Computed properties of Rh3CuTi4 (P4/mmm)

Rh3CuTi4 was built from Co3CuAl4 (P4/mmm) by replacing Co by Rh, then replacing Al by Ti.

How was it computed?
Structure relaxed by r2SCAN in our DFT code. Also run on that structure: all-electron LDA (FLEUR). Relaxed separately: the machine-learned potential MACE-MPA-0 and rev-vdW-DF2 (VASP).

Computing times, on virtual CPUs of a shared AMD EPYC server
Method | k-points | One run
r2SCAN (our DFT code) | 12×12×3 | 53 s on 1 CPU
rev-vdW-DF2 (VASP) | 12×12×3 | not given
LDA (FLEUR) | 12×12×3 | not given
MS1 (VASP) | 12×12×3 | not given
SCAN (VASP) | 12×12×3 | not given
MACE-MPA-0 | n/a | under 1 s on 1 CPU
One run is the wall time to compute the 8-atom cell from scratch, at fixed geometry with those k-points, plus any analysis of its bands, orbitals and charges, which differs between methods.

A machine-learned potential finds that this structure, once disturbed, distorts and gains at least 23 meV per atom. The density of states is a broadened average over interpolated bands, and can be 20% or more from the value at the Fermi level itself.

Where are the atoms?
The crystal is tetragonal, P4/mmm (No. 123), with a = 3.080 Å, c = 12.320 Å. Its sites are Ti 2h (1/2, 1/2, 0.1259), 2h (1/2, 1/2, 0.3777); Rh 1a (0, 0, 0), 2g (0, 0, 0.2497); Cu 1b (0, 0, 1/2).

What does the calculation predict?
Method | Formation energy (eV/atom) | Volume per atom (Å³) | Density of states at E_F (states/eV per atom) | Highest phonon at Γ (cm⁻¹)
r2SCAN | −0.618 | 14.61 | 1.01 | 284
MACE-MPA-0 | −0.580 | 14.88 | n/a | 268
rev-vdW-DF2 | −0.572 | 14.58 | 1.10 | n/a
LDA | n/a | n/a | 1.11 | n/a

It has no band gap in r2SCAN, and the states at the Fermi level are mainly Ti d and Rh d.

What is known of its stability?
At 0 K, r2SCAN finds no imaginary vibration at the zone centre, though PBEsol in our DFT code finds it unstable against strain.